Relaxed structures from a DFT study of interstitial Li in HfO2 (Pca21)

They can include metastable forms and reference structures, such as a clean host or a free molecule. Learned potentials proposed many of the starting structures, and made any amorphous part.

A periodic cell (Hf64LiO128, atomic moments summing to 0.7 μB), relaxed in r2SCAN:
193
Lattice="0 10.0601 10.1175 0 10.0601 -10.1175 -10.4923 10.0601 0" pbc="T T T"
O -3.841 14.904 -8.852
O -6.462 15.294 -8.853
O -1.207 10.328 -8.83
O -9.106 19.969 -8.848
O -1.918 12.904 -8.273
O -7.174 17.958 -8.295
Hf -0.156 8.898 -7.562
Hf -2.971 11.233 -7.591
Hf -5.441 13.948 -7.581
Hf -8.049 16.277 -7.57
Li -0.568 11.603 -7.479
O -1.44 10.27 -6.346
O -4.035 14.909 -6.33
O -6.656 15.274 -6.326
O -9.194 19.761 -6.235
O -0.686 12.882 -5.881
O -0.711 7.887 -5.768
O -3.37 12.245 -5.785
O -5.966 12.919 -5.786
O -3.327 17.267 -5.776
O -5.942 17.938 -5.782
O -8.545 17.203 -5.732
O -8.538 22.281 -5.732
Hf -7.704 13.921 -5.056
Hf -2.425 13.902 -5.082
Hf -5.066 16.259 -5.05
Hf -2.446 8.895 -5.05
Hf -5.104 11.249 -5.033
Hf -10.314 16.269 -5.048
Hf -7.668 18.932 -5.042
Hf -10.261 21.253 -5.04
O -1.212 5.222 -3.798
O -3.834 9.883 -3.799
O -6.46 10.245 -3.79
O -1.208 10.237 -3.799
O -9.08 14.897 -3.788
O -3.815 14.893 -3.805
O -6.451 15.275 -3.792
O -1.2 15.269 -3.807
O -9.057 19.931 -3.751
O -3.828 19.937 -3.797
O -6.444 20.303 -3.786
O -9.069 24.979 -3.787
O -7.157 12.911 -3.263
O -1.903 12.903 -3.291
O -1.914 17.942 -3.253
O -1.921 7.89 -3.249
O -4.547 12.236 -3.239
O -9.793 17.263 -3.235
O -4.537 17.261 -3.248
O -7.152 17.934 -3.22
O -9.768 22.316 -3.24
O -7.154 22.988 -3.242
Hf -0.182 3.865 -2.531
Hf -2.797 6.209 -2.524
Hf -5.424 8.884 -2.516
Hf -0.171 8.897 -2.524
Hf -8.042 11.236 -2.542
Hf -2.796 11.239 -2.528
Hf -5.423 13.921 -2.518
Hf -0.169 13.92 -2.525
Hf -8.046 16.258 -2.52
Hf -2.797 16.261 -2.533
Hf -5.414 18.939 -2.522
Hf -8.043 21.312 -2.518
O -1.424 5.222 -1.267
O -4.044 9.879 -1.266
O -6.668 10.255 -1.269
O -1.422 10.259 -1.267
O -9.301 14.908 -1.257
O -4.047 14.919 -1.27
O -6.677 15.274 -1.254
O -1.421 15.285 -1.271
O -4.04 19.94 -1.273
O -6.664 20.313 -1.264
O -9.289 24.973 -1.261
O -9.292 19.945 -1.248
O -8.579 12.244 -0.763
O -0.738 2.858 -0.748
O -3.335 7.213 -0.718
O -5.961 7.893 -0.715
O -0.716 7.905 -0.718
O -3.336 12.25 -0.73
O -5.962 12.925 -0.711
O -0.714 12.925 -0.727
O -8.583 17.281 -0.724
O -3.33 17.28 -0.719
O -5.956 17.959 -0.703
O -0.707 17.958 -0.714
O -8.58 22.303 -0.707
O -3.346 22.293 -0.709
O -5.967 22.982 -0.725
O -8.577 27.335 -0.711
Hf -10.311 11.253 -0.057
Hf -2.461 3.85 0.009
Hf -5.077 6.212 0
Hf -7.7 8.905 0.021
Hf -2.46 8.901 0.004
Hf -5.086 11.238 0.007
Hf -7.71 13.902 0.03
Hf -2.458 13.925 0.004
Hf -10.317 16.297 -0.014
Hf -5.08 16.27 0.008
Hf -2.444 18.945 0.008
Hf -7.712 18.965 0.001
Hf -10.329 21.305 0.007
Hf -5.109 21.289 -0.031
Hf -7.705 23.99 0.009
Hf -10.315 26.337 0.012
O -1.232 5.256 1.242
O -3.877 19.918 1.249
O -3.836 9.886 1.262
O -6.456 10.239 1.252
O -1.216 10.26 1.262
O -3.83 14.916 1.26
O -9.068 14.972 1.262
O -6.453 15.285 1.271
O -1.213 15.294 1.261
O -9.087 19.943 1.271
O -6.474 20.325 1.263
O -9.085 24.974 1.267
O -9.771 12.395 1.682
O -4.548 7.213 1.806
O -1.93 7.906 1.818
O -4.542 12.243 1.806
O -7.17 12.923 1.828
O -1.922 12.927 1.804
O -9.799 17.279 1.818
O -4.548 17.27 1.816
O -7.177 17.962 1.806
O -1.916 17.975 1.811
O -9.796 22.303 1.814
O -4.588 22.309 1.784
O -7.181 22.998 1.817
O -9.782 27.334 1.818
Hf -0.154 4.016 2.507
Hf -2.821 6.23 2.53
Hf -5.429 8.909 2.533
Hf -0.18 8.9 2.534
Hf -2.799 11.244 2.533
Hf -5.425 13.917 2.539
Hf -0.18 13.929 2.532
Hf -8.029 16.291 2.544
Hf -2.798 16.279 2.533
Hf -5.451 18.942 2.529
Hf -8.051 21.308 2.535
Hf -8.107 11.247 2.595
O -1.407 5.246 3.785
O -4.031 9.875 3.791
O -6.63 10.262 3.796
O -1.42 10.259 3.794
O -9.277 14.925 3.802
O -4.037 14.918 3.791
O -6.661 15.29 3.799
O -1.42 15.287 3.788
O -9.297 19.946 3.793
O -4.08 19.947 3.792
O -6.681 20.312 3.798
O -9.291 24.953 3.794
O -0.704 7.903 4.349
O -3.335 12.242 4.334
O -0.714 12.924 4.334
O -8.58 17.281 4.343
O -3.337 17.284 4.336
O -5.967 17.948 4.332
O -8.584 22.297 4.347
O -5.938 12.937 4.355
Hf -2.454 8.896 5.059
Hf -5.079 11.233 5.059
Hf -7.685 13.929 5.079
Hf -2.455 13.924 5.057
Hf -10.316 16.292 5.081
Hf -5.074 16.273 5.061
Hf -7.706 18.956 5.066
Hf -10.331 21.305 5.064
O -1.215 10.251 6.325
O -3.832 14.911 6.321
O -6.448 15.286 6.327
O -9.087 19.935 6.318
O -4.542 12.238 6.877
O -1.925 12.92 6.857
O -9.788 17.27 6.879
O -4.544 17.27 6.871
O -7.167 17.952 6.868
O -9.797 22.295 6.871
Hf -0.18 8.892 7.589
Hf -2.802 11.243 7.59
Hf -5.417 13.924 7.594
Hf -8.036 16.276 7.604
O -9.282 19.934 8.844
O -1.415 10.251 8.854
O -4.039 14.906 8.855
O -6.662 15.286 8.855

A periodic cell (Hf32LiO64, charge -1), relaxed in r2SCAN:
97
Lattice="10.4923 0 0 5.2462 -10.0601 0 5.2462 0 -10.1175" pbc="T T T"
Hf 15.906 -8.904 -10.114
Hf 18.554 -6.214 -10.107
Hf 10.689 -3.84 -10.107
Hf 13.362 -1.146 -10.06
Hf 7.991 -1.232 -10.05
O 12.029 -10.044 -8.925
O 19.68 -9.679 -8.94
O 11.923 -5.221 -8.859
O 17.125 -5.215 -8.873
O 9.284 -4.825 -8.869
O 14.548 -4.796 -8.882
O 14.59 -9.877 -8.821
O 11.909 -0.229 -8.837
O 6.226 -2.675 -8.687
O 16.449 -7.878 -8.304
O 11.198 -7.844 -8.287
O 13.851 -7.168 -8.335
O 11.261 -2.869 -8.29
O 8.646 -2.189 -8.281
O 8.557 -7.149 -8.241
O 13.957 -2.176 -8.225
Li 10.343 -9.293 -7.591
Hf 18.149 -8.893 -7.591
Hf 13.037 -8.848 -7.597
Hf 10.319 -6.151 -7.589
Hf 15.593 -6.14 -7.592
Hf 7.637 -3.876 -7.587
Hf 12.98 -3.873 -7.578
Hf 10.348 -1.192 -7.581
Hf 5.234 -1.789 -7.2
O 6.432 -0.15 -6.364
O 9.097 -9.91 -6.328
O 14.345 -9.866 -6.327
O 6.57 -5.35 -6.303
O 11.71 -5.212 -6.335
O 14.289 -4.93 -6.302
O 9.101 -4.812 -6.323
O 11.697 -0.179 -6.314
O 7.104 -2.721 -5.896
O 12.427 -7.914 -5.752
O 9.822 -7.226 -5.785
O 15.046 -7.219 -5.791
O 12.438 -2.848 -5.776
O 9.795 -2.159 -5.759
O 7.199 -7.935 -5.728
O 4.511 -2.133 -5.35
Hf 8.078 -6.221 -5.057
Hf 5.425 -3.926 -5.12
Hf 10.672 -3.854 -5.071
Hf 8.054 -1.123 -5.073
Hf 10.67 -8.906 -4.987
Hf 15.923 -8.867 -5.045
Hf 13.279 -6.244 -5.032
Hf 13.259 -1.137 -5.011
O 14.525 -9.864 -3.805
O 6.686 -5.218 -3.799
O 11.893 -5.242 -3.815
O 14.528 -4.858 -3.802
O 9.294 -4.849 -3.808
O 6.654 -0.202 -3.794
O 11.887 -0.177 -3.779
O 9.265 -9.844 -3.748
O 11.191 -2.877 -3.276
O 8.57 -2.178 -3.299
O 5.955 -7.883 -3.231
O 11.219 -7.893 -3.228
O 8.598 -7.216 -3.243
O 13.835 -7.217 -3.225
O 5.961 -2.885 -3.194
O 3.266 -2.119 -3.137
Hf 12.971 -3.874 -2.566
Hf 10.321 -1.188 -2.556
Hf 7.71 -8.896 -2.5
Hf 12.948 -8.904 -2.506
Hf 5.089 -6.186 -2.52
Hf 10.322 -6.201 -2.537
Hf 7.693 -3.831 -2.522
Hf 5.051 -1.216 -2.506
O 14.339 -9.902 -1.3
O 6.467 -5.197 -1.263
O 11.729 -5.246 -1.291
O 9.093 -4.855 -1.293
O 3.844 -4.846 -1.272
O 1.191 -0.203 -1.285
O 6.458 -0.188 -1.26
O 9.051 -9.888 -1.214
O 7.162 -7.844 -0.754
O 1.946 -2.873 -0.841
O 9.774 -2.192 -0.781
O 12.431 -7.902 -0.7
O 4.55 -7.188 -0.711
O 9.801 -7.211 -0.726
O 7.202 -2.844 -0.674
O 4.559 -2.166 -0.678
Hf 5.442 -8.897 -0.051
Hf 10.711 -3.852 -0.082
Hf 8.058 -6.185 -0.014

A periodic cell (Hf32LiO64, charge -1), relaxed in r2SCAN:
97
Lattice="10.4923 0 0 5.2462 -10.0601 0 5.2462 0 -10.1175" pbc="T T T"
Hf 10.718 -8.834 -10.092
Hf 13.333 -6.185 -10.085
Hf 10.713 -3.839 -10.071
Hf 13.325 -1.175 -10.111
Hf 8.067 -1.12 -10.116
Hf 15.956 -3.841 -10.04
O 19.787 -9.865 -8.861
O 14.552 -9.832 -8.854
O 11.907 -0.195 -8.856
O 11.971 -5.191 -8.798
O 17.298 -5.183 -8.788
O 9.383 -4.848 -8.832
O 14.597 -4.838 -8.782
O 6.681 -0.164 -8.83
O 16.441 -7.863 -8.385
O 8.626 -7.237 -8.355
O 11.193 -7.884 -8.252
O 13.789 -7.193 -8.252
O 5.983 -2.786 -8.302
O 11.216 -2.821 -8.287
O 13.829 -2.156 -8.288
O 8.606 -2.115 -8.312
Hf 12.957 -8.895 -7.552
Hf 18.187 -8.918 -7.644
Hf 5.076 -1.132 -7.577
Hf 10.33 -1.129 -7.572
Hf 15.485 -6.265 -7.472
Hf 10.342 -6.184 -7.53
Hf 12.94 -3.809 -7.514
Hf 7.699 -3.71 -7.473
Li 7.544 -6.22 -7.328
O 8.844 -5.059 -6.364
O 6.223 -4.983 -6.422
O 14.334 -9.907 -6.345
O 9.097 -9.813 -6.332
O 11.597 -5.16 -6.255
O 14.182 -4.878 -6.256
O 6.462 -0.183 -6.3
O 11.764 -0.126 -6.303
O 17.491 -7.54 -6.174
O 12.407 -7.884 -5.752
O 4.514 -2.152 -5.799
O 9.756 -2.239 -5.829
O 9.802 -7.239 -5.688
O 15.003 -7.207 -5.679
O 7.156 -2.779 -5.716
O 12.392 -2.8 -5.72
Hf 10.686 -8.91 -5.018
Hf 13.26 -6.225 -4.976
Hf 5.378 -3.812 -5.029
Hf 10.668 -3.815 -4.959
Hf 8.09 -1.11 -5.026
Hf 13.298 -1.078 -5.019
Hf 16.162 -8.797 -4.938
Hf 8.09 -6.503 -4.75
O 9.364 -9.937 -3.76
O 14.566 -9.83 -3.791
O 6.679 -5.225 -3.807
O 9.315 -4.89 -3.769
O 14.54 -4.815 -3.762
O 6.709 -0.181 -3.769
O 11.938 -5.196 -3.728
O 11.836 -0.347 -3.707
O 8.63 -2.186 -3.253
O 11.226 -7.876 -3.216
O 13.831 -7.151 -3.171
O 5.992 -2.864 -3.21
O 11.198 -2.89 -3.178
O 3.372 -2.172 -3.227
O 5.949 -7.834 -3.134
O 8.657 -7.138 -2.917
Hf 7.711 -8.908 -2.588
Hf 12.994 -8.872 -2.514
Hf 5.098 -6.142 -2.49
Hf 7.737 -3.872 -2.527
Hf 12.979 -3.811 -2.488
Hf 5.132 -1.188 -2.476
Hf 10.332 -1.149 -2.489
Hf 10.41 -6.17 -2.432
O 9.132 -9.854 -1.268
O 14.363 -9.861 -1.255
O 6.518 -0.178 -1.257
O 6.512 -5.203 -1.237
O 11.768 -5.187 -1.19
O 3.886 -4.79 -1.238
O 9.14 -4.785 -1.219
O 1.242 -0.156 -1.234
O 12.455 -7.864 -0.721
O 4.585 -7.162 -0.695
O 1.953 -2.818 -0.694
O 7.2 -2.841 -0.724
O 4.578 -2.153 -0.677
O 9.823 -2.159 -0.662
O 7.207 -7.871 -0.64
O 9.866 -7.13 -0.607
Hf 10.687 -8.863 -0.017
Hf 13.344 -6.163 -0.007

A periodic cell (Hf32LiO64, charge +1), relaxed in HSE06:
97
Lattice="10.4923 0 0 5.2462 -10.0601 0 5.2462 0 -10.1175" pbc="T T T"
Hf 10.647 -8.869 -10.095
Hf 16.102 -8.898 -10.112
Hf 18.553 -6.173 -10.106
Hf 15.922 -3.857 -10.112
Hf 10.659 -3.832 -10.104
Hf 8.04 -1.221 -10.095
Hf 13.324 -1.194 -10.109
Li 13.714 -8.558 -9.993
O 14.575 -9.838 -8.863
O 14.514 -4.841 -8.855
O 6.723 -0.123 -8.852
O 19.806 -9.881 -8.833
O 11.894 -5.19 -8.841
O 17.147 -5.207 -8.849
O 9.277 -4.827 -8.845
O 11.961 -0.174 -8.845
O 13.79 -7.258 -8.4
O 11.187 -7.88 -8.279
O 16.493 -7.878 -8.313
O 8.584 -7.195 -8.311
O 5.974 -2.833 -8.329
O 11.204 -2.832 -8.308
O 8.58 -2.167 -8.306
O 13.838 -2.174 -8.297
Hf 10.316 -6.2 -7.57
Hf 15.556 -6.219 -7.606
Hf 7.697 -3.859 -7.573
Hf 12.935 -3.834 -7.561
Hf 5.088 -1.177 -7.567
Hf 10.321 -1.158 -7.581
Hf 12.921 -8.866 -7.476
Hf 18.227 -8.874 -7.549
O 9.082 -9.88 -6.297
O 14.317 -9.892 -6.307
O 6.441 -5.232 -6.331
O 11.701 -5.217 -6.312
O 14.326 -4.851 -6.329
O 9.07 -4.844 -6.313
O 6.444 -0.184 -6.302
O 11.7 -0.184 -6.324
O 7.156 -7.892 -5.76
O 9.771 -7.205 -5.773
O 14.989 -7.236 -5.845
O 7.152 -2.866 -5.778
O 12.404 -2.866 -5.763
O 4.532 -2.18 -5.781
O 9.781 -2.178 -5.782
O 12.385 -7.884 -5.728
Hf 15.898 -8.887 -5.064
Hf 5.411 -3.864 -5.059
Hf 10.638 -8.885 -5.024
Hf 8.034 -6.201 -5.043
Hf 13.281 -6.186 -5.044
Hf 10.647 -3.861 -5.042
Hf 8.036 -1.195 -5.041
Hf 13.281 -1.187 -5.046
O 9.26 -9.874 -3.772
O 14.524 -9.872 -3.79
O 6.647 -5.212 -3.792
O 11.889 -5.233 -3.782
O 9.273 -4.851 -3.783
O 14.518 -4.844 -3.797
O 6.649 -0.192 -3.792
O 11.887 -0.198 -3.799
O 5.947 -7.884 -3.271
O 13.837 -7.201 -3.263
O 11.194 -7.911 -3.21
O 8.576 -7.205 -3.243
O 11.196 -2.863 -3.242
O 5.951 -2.846 -3.25
O 3.33 -2.172 -3.239
O 8.582 -2.165 -3.243
Hf 7.676 -8.892 -2.564
Hf 12.975 -8.898 -2.554
Hf 5.077 -6.203 -2.519
Hf 10.317 -6.226 -2.507
Hf 12.937 -3.865 -2.534
Hf 7.693 -3.841 -2.539
Hf 5.072 -1.17 -2.519
Hf 10.335 -1.167 -2.517
O 14.343 -9.861 -1.253
O 6.459 -5.188 -1.265
O 11.708 -5.236 -1.252
O 3.843 -4.822 -1.264
O 9.099 -4.824 -1.271
O 1.216 -0.165 -1.255
O 6.508 -0.215 -1.271
O 9.057 -9.828 -1.224
O 7.131 -7.818 -0.754
O 12.462 -7.876 -0.74
O 4.55 -7.178 -0.715
O 9.754 -7.249 -0.66
O 1.923 -2.873 -0.727
O 7.181 -2.869 -0.707
O 9.809 -2.166 -0.715
O 4.551 -2.145 -0.714
Hf 8.009 -6.072 -0.012

A periodic cell (Hf32LiO64, net moment 1 μB), relaxed in HSE06:
97
Lattice="10.4923 0 0 5.2462 -10.0601 0 5.2462 0 -10.1175" pbc="T T T"
Hf 13.281 -6.228 -10.103
Hf 18.537 -6.226 -10.116
O 14.505 -9.886 -8.875
O 11.923 -5.158 -8.87
O 17.145 -5.24 -8.86
O 9.265 -4.815 -8.883
O 14.526 -4.833 -8.86
O 6.626 -0.174 -8.864
O 11.861 -0.218 -8.876
O 19.779 -9.793 -8.839
O 11.223 -7.741 -8.46
O 16.4 -7.896 -8.337
O 8.589 -7.223 -8.281
O 13.806 -7.201 -8.303
O 5.957 -2.871 -8.309
O 11.196 -2.86 -8.307
O 8.558 -2.173 -8.308
O 13.831 -2.134 -8.313
Hf 18.032 -8.904 -7.606
Hf 15.546 -6.197 -7.59
Hf 10.358 -6.058 -7.626
Hf 7.682 -3.861 -7.587
Hf 12.971 -3.823 -7.589
Hf 5.107 -1.163 -7.575
Hf 10.288 -1.181 -7.6
Hf 12.873 -8.89 -7.533
Li 9.944 -8.526 -7.495
O 9.079 -9.858 -6.358
O 14.351 -9.872 -6.324
O 6.476 -5.251 -6.34
O 11.736 -5.211 -6.328
O 9.114 -4.839 -6.343
O 14.346 -4.839 -6.332
O 11.695 -0.204 -6.339
O 6.56 -0.382 -6.244
O 9.824 -7.256 -5.908
O 7.141 -7.909 -5.794
O 15.046 -7.196 -5.78
O 12.425 -2.86 -5.779
O 4.553 -2.188 -5.785
O 9.806 -2.187 -5.784
O 12.455 -7.918 -5.741
O 7.207 -2.937 -5.746
Hf 10.734 -8.943 -5.059
Hf 15.887 -8.901 -5.054
Hf 8.079 -6.239 -5.102
Hf 13.308 -6.207 -5.053
Hf 5.444 -3.875 -5.063
Hf 13.311 -1.177 -5.068
Hf 10.686 -3.857 -5.047
Hf 8.074 -1.209 -5.046
O 9.294 -9.903 -3.816
O 14.536 -9.896 -3.784
O 6.682 -5.258 -3.813
O 11.921 -5.227 -3.797
O 9.297 -4.87 -3.814
O 14.543 -4.855 -3.803
O 6.685 -0.212 -3.76
O 11.91 -0.208 -3.818
O 5.956 -7.915 -3.252
O 8.611 -7.238 -3.321
O 13.84 -7.214 -3.261
O 3.34 -2.187 -3.26
O 11.225 -7.891 -3.245
O 5.962 -2.888 -3.246
O 11.211 -2.878 -3.247
O 8.602 -2.207 -3.23
Hf 7.718 -8.903 -2.574
Hf 12.951 -8.888 -2.519
Hf 5.09 -6.214 -2.541
Hf 10.335 -6.218 -2.535
Hf 7.711 -3.89 -2.541
Hf 12.965 -3.869 -2.524
Hf 5.09 -1.19 -2.539
Hf 10.335 -1.197 -2.528
O 9.087 -9.877 -1.289
O 14.348 -9.882 -1.266
O 6.464 -5.224 -1.27
O 11.717 -5.237 -1.27
O 3.849 -4.852 -1.273
O 9.086 -4.858 -1.27
O 1.239 -0.208 -1.288
O 6.465 -0.199 -1.265
O 7.175 -7.89 -0.787
O 4.524 -7.214 -0.758
O 12.405 -7.909 -0.704
O 9.776 -7.211 -0.74
O 1.928 -2.872 -0.72
O 7.177 -2.852 -0.732
O 4.541 -2.163 -0.726
O 9.802 -2.172 -0.708
Hf 5.442 -8.884 -0.074
Hf 10.626 -8.913 -0.032
Hf 10.677 -3.871 -0.004
Hf 5.433 -3.837 -0.024
Hf 2.789 -1.168 0
Hf 8.055 -1.175 -0.004

A periodic cell (Hf32LiO64, charge -1), relaxed in HSE06:
97
Lattice="10.4923 0 0 5.2462 -10.0601 0 5.2462 0 -10.1175" pbc="T T T"
Hf 13.29 -6.182 -10.111
Hf 18.586 -6.199 -10.067
Hf 10.668 -3.844 -10.069
Hf 15.93 -3.837 -10.095
O 14.529 -9.86 -8.904
O 19.763 -9.85 -8.9
O 6.642 -0.213 -8.89
O 11.889 -0.195 -8.884
O 11.947 -5.214 -8.817
O 17.171 -5.201 -8.833
O 9.337 -4.86 -8.801
O 14.546 -4.827 -8.85
O 11.182 -7.906 -8.461
O 13.867 -7.207 -8.377
O 16.425 -7.88 -8.3
O 5.957 -2.839 -8.288
O 11.215 -2.828 -8.302
O 8.582 -2.164 -8.326
O 13.842 -2.16 -8.328
O 8.602 -7.185 -8.237
Hf 12.941 -8.877 -7.704
Hf 18.161 -8.889 -7.666
Hf 15.55 -6.184 -7.581
Hf 7.718 -3.838 -7.577
Hf 12.955 -3.848 -7.559
Hf 5.057 -1.135 -7.58
Hf 10.323 -1.142 -7.613
Hf 10.426 -6.299 -7.483
O 8.952 -9.931 -6.412
O 14.317 -9.813 -6.369
O 12.231 -7.534 -6.255
O 6.452 -5.202 -6.311
O 11.656 -5.084 -6.315
O 14.325 -4.854 -6.314
O 9.077 -4.826 -6.305
O 11.659 -0.153 -6.343
O 6.521 -0.118 -6.328
O 7.183 -7.861 -5.773
O 15.026 -7.202 -5.756
O 7.175 -2.841 -5.765
O 12.412 -2.821 -5.778
O 4.563 -2.152 -5.784
O 9.788 -2.14 -5.806
O 9.795 -7.21 -5.649
Hf 15.9 -8.889 -5.063
Li 8.685 -8.594 -5.114
Hf 8.02 -6.091 -5.054
Hf 10.652 -3.825 -5.055
Hf 13.295 -1.193 -5.056
Hf 8.067 -1.13 -5.071
Hf 13.303 -6.328 -4.951
Hf 5.403 -3.838 -5.049
Hf 11.154 -8.73 -4.927
O 9.312 -9.803 -3.866
O 14.587 -9.915 -3.812
O 11.873 -5.251 -3.786
O 6.647 -5.193 -3.777
O 9.253 -4.804 -3.787
O 14.522 -4.81 -3.783
O 11.942 -0.156 -3.819
O 6.642 -0.305 -3.748
O 8.538 -7.188 -3.287
O 11.235 -2.859 -3.258
O 8.604 -2.173 -3.259
O 5.928 -7.888 -3.234
O 5.935 -2.868 -3.227
O 3.337 -2.155 -3.244
O 13.844 -7.071 -3.073
O 11.131 -7.911 -2.998
Hf 12.975 -8.843 -2.595
Hf 5.078 -1.13 -2.556
Hf 7.71 -8.869 -2.514
Hf 5.107 -6.169 -2.491
Hf 10.296 -6.159 -2.499
Hf 12.961 -3.88 -2.527
Hf 7.686 -3.808 -2.511
Hf 10.35 -1.185 -2.533
O 9.108 -9.856 -1.297
O 14.371 -9.877 -1.311
O 11.717 -5.208 -1.251
O 9.087 -4.812 -1.258
O 1.257 -0.204 -1.296
O 6.486 -0.171 -1.273
O 6.479 -5.194 -1.229
O 3.859 -4.804 -1.227
O 7.185 -7.884 -0.744
O 4.578 -7.171 -0.694
O 9.782 -7.163 -0.714
O 1.934 -2.859 -0.722
O 7.178 -2.843 -0.711
O 4.566 -2.154 -0.71
O 9.806 -2.165 -0.732
O 12.464 -7.89 -0.617
Hf 5.413 -8.897 -0.068
Hf 10.693 -8.849 -0.045
Hf 2.823 -1.178 -0.028
Hf 8.054 -1.151 -0.03

A periodic cell (Hf32LiO64, net moment 1 μB), relaxed in HSE06:
97
Lattice="10.4923 0 0 5.2462 -10.0601 0 5.2462 0 -10.1175" pbc="T T T"
Hf 10.643 -8.868 -10.104
Li 13.854 -8.569 -10.092
Hf 18.559 -6.153 -10.115
Hf 10.667 -3.83 -10.097
Hf 15.907 -3.841 -10.112
Hf 8.033 -1.206 -10.104
Hf 13.312 -1.156 -10.103
Hf 16.264 -8.859 -9.987
O 14.542 -9.827 -8.885
O 14.505 -4.831 -8.852
O 6.685 -0.159 -8.853
O 19.802 -9.904 -8.848
O 11.891 -5.216 -8.841
O 17.136 -5.223 -8.849
O 9.27 -4.816 -8.845
O 11.873 -0.349 -8.757
O 13.801 -7.239 -8.382
O 11.186 -7.896 -8.28
O 8.592 -7.186 -8.33
O 5.97 -2.856 -8.316
O 11.167 -2.895 -8.265
O 8.566 -2.168 -8.3
O 13.84 -2.189 -8.295
O 16.466 -7.885 -8.196
Hf 18.214 -8.903 -7.599
Hf 10.309 -6.205 -7.577
Hf 15.545 -6.186 -7.58
Hf 7.696 -3.868 -7.571
Hf 12.923 -3.836 -7.564
Hf 5.086 -1.187 -7.574
Hf 10.302 -1.169 -7.579
Hf 12.935 -8.883 -7.529
O 9.102 -9.892 -6.326
O 14.329 -9.884 -6.32
O 6.445 -5.222 -6.318
O 11.699 -5.226 -6.307
O 9.073 -4.847 -6.307
O 14.322 -4.845 -6.325
O 6.467 -0.202 -6.316
O 11.704 -0.192 -6.3
O 12.404 -7.893 -5.761
O 9.779 -7.207 -5.784
O 15.005 -7.212 -5.816
O 7.16 -2.867 -5.768
O 12.41 -2.871 -5.755
O 4.538 -2.182 -5.778
O 9.779 -2.182 -5.758
O 7.18 -7.898 -5.735
Hf 10.648 -8.895 -5.065
Hf 15.916 -8.876 -5.074
Hf 13.279 -6.193 -5.05
Hf 13.283 -1.174 -5.062
Hf 8.045 -6.214 -5.031
Hf 5.415 -3.853 -5.041
Hf 10.65 -3.869 -5.034
Hf 8.042 -1.185 -5.046
O 9.262 -9.862 -3.8
O 14.523 -9.867 -3.804
O 6.657 -5.208 -3.784
O 11.907 -5.224 -3.778
O 9.291 -4.859 -3.767
O 14.521 -4.836 -3.796
O 6.639 -0.197 -3.794
O 11.886 -0.204 -3.793
O 5.942 -7.882 -3.259
O 11.192 -7.897 -3.289
O 13.85 -7.199 -3.285
O 8.578 -7.199 -3.219
O 11.194 -2.851 -3.242
O 5.945 -2.845 -3.229
O 3.337 -2.163 -3.249
O 8.572 -2.16 -3.238
Hf 7.674 -8.903 -2.576
Hf 12.96 -8.879 -2.579
Hf 10.341 -6.252 -2.474
Hf 5.078 -6.194 -2.529
Hf 7.696 -3.838 -2.523
Hf 12.934 -3.847 -2.537
Hf 10.322 -1.156 -2.524
Hf 5.061 -1.147 -2.502
O 8.993 -9.902 -1.29
O 14.333 -9.828 -1.267
O 6.462 -5.197 -1.261
O 11.696 -5.171 -1.257
O 3.844 -4.812 -1.268
O 9.093 -4.822 -1.261
O 1.181 -0.157 -1.257
O 6.523 -0.184 -1.253
O 12.416 -7.724 -0.91
O 7.163 -7.85 -0.726
O 4.562 -7.166 -0.716
O 1.913 -2.851 -0.729
O 7.176 -2.862 -0.692
O 9.792 -2.152 -0.719
O 4.555 -2.15 -0.702
O 9.789 -7.238 -0.65
Hf 8.021 -6.09 -0.006
